Relaxed structures: Co

Biaxial strain was applied to pure Co in the (0001) plane. Positive strain is tensile. The atoms and the rest of the lattice relaxed, so that the only stress is the imposed one.

Co (P63/mmc), -1.5% biaxial strain in the (0001) plane, spin-polarized, relaxed in PBE (VASP):
{"group": "P6_3/mmc", "cell": {"a": 2.451, "c": 4.059}, "sites": [["Co", "2c", "1/3", "2/3", 0.25]]}

Co (P63/mmc), -3% biaxial strain in the (0001) plane, spin-polarized, relaxed in PBE (VASP):
{"group": "P6_3/mmc", "cell": {"a": 2.413, "c": 4.097}, "sites": [["Co", "2c", "1/3", "2/3", 0.25]]}

Co (P63/mmc), -4.5% biaxial strain in the (0001) plane, spin-polarized, relaxed in PBE (VASP):
{"group": "P6_3/mmc", "cell": {"a": 2.376, "c": 4.138}, "sites": [["Co", "2c", "1/3", "2/3", 0.25]]}

Co (P63/mmc), -4.5% biaxial strain in the (0001) plane, other dimensions held, spin-polarized, relaxed in PBE (VASP):
{"group": "P6_3/mmc", "cell": {"a": 2.376, "c": 4.024}, "sites": [["Co", "2c", "1/3", "2/3", 0.25]]}
